Relaxed structures: Hg4Te3Se

A uniaxial stress strained Hg4Te3Se along [110]. Positive strain is tensile. The atoms and the rest of the lattice relaxed, so that the only stress is the imposed one.

Hg4Te3Se (P-43m), -0.8% uniaxial strain along [110], relaxed in LDA (VASP):
{"group": "Cmm2", "cell": {"a": 8.928, "b": 8.999, "c": 6.403}, "sites": [["Hg", "4d", 0.243, 0, 0.9933], ["Hg", "4e", 0, 0.2415, 0.5086], ["Se", "2a", 0, 0, 0.7501], ["Te", "2b", 0, 0.5, 0.7479], ["Te", "4c", 0.25, 0.25, 0.2491]]}

Hg4Te3Se (P-43m), +0.8% uniaxial strain along [110], relaxed in LDA (VASP):
{"group": "Cmm2", "cell": {"a": 9.007, "b": 9.072, "c": 6.321}, "sites": [["Hg", "4d", 0.243, 0.5, 0.4931], ["Hg", "4e", 0, 0.2583, 0.0086], ["Se", "2b", 0, 0.5, 0.2501], ["Te", "2a", 0, 0, 0.2482], ["Te", "4c", 0.25, 0.25, 0.7492]]}

Hg4Te3Se (P-43m), +1.6% uniaxial strain along [110], relaxed in LDA (VASP):
{"group": "Cmm2", "cell": {"a": 9.015, "b": 9.145, "c": 6.279}, "sites": [["Hg", "4d", 0.244, 0.5, 0.4939], ["Hg", "4e", 0, 0.2592, 0.0094], ["Se", "2b", 0, 0.5, 0.2507], ["Te", "2a", 0, 0, 0.2459], ["Te", "4c", 0.25, 0.25, 0.7485]]}

Hg4Te3Se (P-43m), +1.6% uniaxial strain along [110], other dimensions held, relaxed in LDA (VASP):
{"group": "Cmm2", "cell": {"a": 9.0, "b": 9.145, "c": 6.364}, "sites": [["Hg", "4d", 0.2436, 0.5, 0.4941], ["Hg", "4e", 0, 0.2588, 0.0094], ["Se", "2b", 0, 0.5, 0.25], ["Te", "2a", 0, 0, 0.2464], ["Te", "4c", 0.25, 0.25, 0.7483]]}
